Relaxed structures: Ca4Bi2O

In Ca4Bi2O, every Ca atom was replaced by Mg, Cd or Pb. Each began in the structure of Ca4Bi2O, and the atoms and the lattice relaxed within its symmetry.

Ca4Bi2O (I4/mmm), relaxed in BLYP (VASP):
{"group": "I4/mmm", "cell": {"a": 4.821, "c": 16.806}, "sites": [["Bi", "4e", 0, 0, 0.359], ["Ca", "4c", 0, 0.5, 0], ["Ca", "4e", 0, 0, 0.1623], ["O", "2a", 0, 0, 0]]}

Ca4Bi2O (I4/mmm), relaxed in vdW-DF-cx (SIESTA):
{"group": "I4/mmm", "cell": {"a": 4.718, "c": 16.363}, "sites": [["Bi", "4e", 0, 0, 0.3588], ["Ca", "4c", 0, 0.5, 0], ["Ca", "4e", 0, 0, 0.1618], ["O", "2a", 0, 0, 0]]}

Mg4Bi2O (I4/mmm), relaxed in r2SCAN+rVV10 (our DFT code):
{"group": "I4/mmm", "cell": {"a": 4.387, "c": 14.604}, "sites": [["Bi", "4e", 0, 0, 0.3532], ["Mg", "4c", 0, 0.5, 0], ["Mg", "4e", 0, 0, 0.1504], ["O", "2a", 0, 0, 0]]}

Cd4Bi2O (I4/mmm), unstable to distortion according to a learned potential, relaxed in r2SCAN+rVV10 (our DFT code):
{"group": "I4/mmm", "cell": {"a": 4.716, "c": 14.684}, "sites": [["Bi", "4e", 0, 0, 0.3561], ["Cd", "4c", 0, 0.5, 0], ["Cd", "4e", 0, 0, 0.1585], ["O", "2a", 0, 0, 0]]}

Pb4Bi2O (I4/mmm), unstable to distortion according to a learned potential, relaxed in BLYP (VASP):
{"group": "I4/mmm", "cell": {"a": 5.124, "c": 17.261}, "sites": [["Bi", "4e", 0, 0, 0.3574], ["O", "2a", 0, 0, 0], ["Pb", "4c", 0, 0.5, 0], ["Pb", "4e", 0, 0, 0.1593]]}

Pb4Bi2O (I4/mmm), unstable to distortion according to a learned potential, relaxed in r2SCAN+rVV10 (our DFT code):
{"group": "I4/mmm", "cell": {"a": 4.931, "c": 16.627}, "sites": [["Bi", "4e", 0, 0, 0.358], ["O", "2a", 0, 0, 0], ["Pb", "4c", 0, 0.5, 0], ["Pb", "4e", 0, 0, 0.1623]]}

Pb4Bi2O (I4/mmm), unstable to distortion according to a learned potential, relaxed in vdW-DF-cx (SIESTA):
{"group": "I4/mmm", "cell": {"a": 4.964, "c": 16.692}, "sites": [["Bi", "4e", 0, 0, 0.3572], ["O", "2a", 0, 0, 0], ["Pb", "4c", 0, 0.5, 0], ["Pb", "4e", 0, 0, 0.1616]]}

Pb4Bi2O (I4/mmm), held on the lattice of Ca4Bi2O, relaxed in r2SCAN (our DFT code):
{"group": "I4/mmm", "cell": {"a": 4.735, "c": 16.515}, "sites": [["Bi", "4e", 0, 0, 0.3572], ["O", "2a", 0, 0, 0], ["Pb", "4c", 0, 0.5, 0], ["Pb", "4e", 0, 0, 0.1671]]}

Pb4Bi2O (I4/mmm), held on the lattice of Ca4Bi2O, relaxed in PBEsol (our DFT code):
{"group": "I4/mmm", "cell": {"a": 4.694, "c": 16.36}, "sites": [["Bi", "4e", 0, 0, 0.357], ["O", "2a", 0, 0, 0], ["Pb", "4c", 0, 0.5, 0], ["Pb", "4e", 0, 0, 0.166]]}

Pb4Bi2O (I4/mmm), held on the lattice of Ca4Bi2O, relaxed in r2SCAN+rVV10 (our DFT code):
{"group": "I4/mmm", "cell": {"a": 4.715, "c": 16.429}, "sites": [["Bi", "4e", 0, 0, 0.3572], ["O", "2a", 0, 0, 0], ["Pb", "4c", 0, 0.5, 0], ["Pb", "4e", 0, 0, 0.167]]}
